Crystal record: CoNiHg2 (P4/mmm)

CoNiHg2 was derived from FeNiZn2 (P4/mmm) by replacing Fe by Co, then replacing Zn by Hg.

Method
The geometry is from r2SCAN (our DFT code, 500 eV cutoff) under symmetry constraints. Values from the hybrid HSE06 (our DFT code) and PBEsol (our DFT code) follow a separate relaxation.

Computing times, on virtual CPUs of a shared Intel Xeon server
Method | k-points | One run
r2SCAN (our DFT code) | 15×15×6 | 1.7 min on 2 CPUs
r2SCAN (GPAW) | 15×15×6 | not given
PBEsol (our DFT code) | 15×15×6 | 97 s on 1 CPU
TM (VASP) | 15×15×6 | not given
r2SCAN+rVV10 (our DFT code) | 15×15×6 | 2.9 min on 1 CPU
HISS (our DFT code) | 12×12×5 | 96 s on 8 CPUs
HSE06 (our DFT code) | 12×12×5 | 2 min on 8 CPUs
PBEsol+DMFT (w2dynamics) | 18×18×8 | not given
One run is the wall time to compute the 4-atom cell from scratch, at fixed geometry with those k-points, plus any analysis of its bands, orbitals and charges, which differs between methods. DMFT's k-points and times are for primitive cells, which can have fewer atoms, and one run covers its bands and all the iterations of its loop.

The cell's proportions changed by 27% as it relaxed. r2SCAN tends to overstate a metal's moments. HSE06 tends to make a metal's bands too wide and its moments too large, so a GGA is often nearer to measurement. The density of states is a broadened average over interpolated bands, and can be 20% or more from the value at the Fermi level itself. Bulk CoNiHg2 was computed with parallel spins. At its relaxed geometry under PBEsol, the lower of two antiparallel starts ends about 25 meV per magnetic atom lower, so the moment, gap and stability given are not the ground state's. That test may not hold for r2SCAN, which finds much larger moments.

Properties
Property | Method and value
Formation energy (eV/atom) | r2SCAN gives 0.335, PBEsol gives 0.283
Spin moment per atom (μB) | r2SCAN gives 0.44, HSE06 gives 0.61, PBEsol gives 0.24
Volume per atom (Å³) | r2SCAN gives 15.55, PBEsol gives 14.74
Bulk modulus (GPa) | PBEsol gives 143
Density of states at E_F (states/eV per atom) | r2SCAN gives 0.50, HSE06 gives 0.35, PBEsol gives 1.30
Shear modulus (GPa) | PBEsol gives 36

It has no band gap in r2SCAN, and the states at the Fermi level are mainly Ni d and Co d. It has none in HISS or HSE06 either. LDA in the program VASP disagrees on the spin moment per atom, giving 0.00 μB. Dynamical mean-field theory (PBEsol+DMFT in w2dynamics; U = 7.3 eV and J = 0.88 eV on Co d; U = 8.5 eV and J = 0.93 eV on Ni d) describes the paramagnet at 600 K. Such results depend on U and J. The paramagnet is a metal whose quasiparticles are damped, so its mass enhancement is rough. It has a mass enhancement of 3.9 and unscreened d moments of up to 1.2 μB.

Stability
At 0 K, r2SCAN finds no imaginary vibration at the zone centre. In r2SCAN it is unstable against its elements.

Structure
Tetragonal, P4/mmm (No. 123), with a = 3.061 Å, c = 6.639 Å
Co 1a (0, 0, 0)
Ni 1b (0, 0, 1/2)
Hg 2h (1/2, 1/2, 0.257)